Ba2FeSnO6 (Pmmm)

Ba2FeSnO6 was built from Sr2FeSnO6 (P4/mmm) by replacing Sr by Ba, then relaxing it anew from a structure of space group Pmmm.

Structure relaxed by PBEsol in the program VASP. Also run on that structure: r2SCAN (VASP).

Computing times, on virtual CPUs of a shared server
Method | k-points | One run
PBEsol (VASP) | 9×4×4 | 4.7 min on 16 CPUs
r2SCAN (VASP) | 9×4×4 | 12 min on 16 CPUs
One run is the wall time to compute the 20-atom cell from scratch, at fixed geometry with those k-points, plus any analysis of its bands, orbitals and charges, which differs between methods.

The density of states is a broadened average over interpolated bands, and can be 20% or more from the value at the Fermi level itself. PBEsol often misses the gap of magnetic compounds like this one. Bulk Ba2FeSnO6 (Pmmm) was computed with parallel spins. At its relaxed geometry under PBEsol, one antiparallel start ends about 65 meV per magnetic atom higher, and no other order was tried.

{"space_group": "Pmmm (No. 47)", "abc_angstrom": [4.045, 7.979, 8.152], "angles": [90, 90, 90], "sites": [["O", "2p", 0.5, 0.2336, 0.5], ["O", "2o", 0.5, 0.2365, 0], ["O", "2t", 0.5, 0.5, 0.2502], ["O", "1g", 0, 0.5, 0.5], ["O", "1e", 0, 0.5, 0], ["O", "2s", 0.5, 0, 0.2334], ["O", "1c", 0, 0, 0.5], ["O", "1a", 0, 0, 0], ["Fe", "1b", 0.5, 0, 0], ["Fe", "1d", 0.5, 0, 0.5], ["Ba", "4u", 0, 0.2357, 0.2482], ["Sn", "1h", 0.5, 0.5, 0.5], ["Sn", "1f", 0.5, 0.5, 0]]}

Method | Formation energy (eV/atom) | Spin moment per atom (μB) | Volume per atom (Å³) | Density of states within 0.4 eV of E_F (states/eV per atom)
PBEsol | −2.133 | 0.37 | 13.16 | 0.12
r2SCAN | n/a | 0.40 | n/a | 0.06

It has no band gap in PBEsol, and the states at the Fermi level are mainly Fe d and O p.

The machine-learned potential PET-OMat-S relaxes the crystal into a higher symmetry, or very nearly so.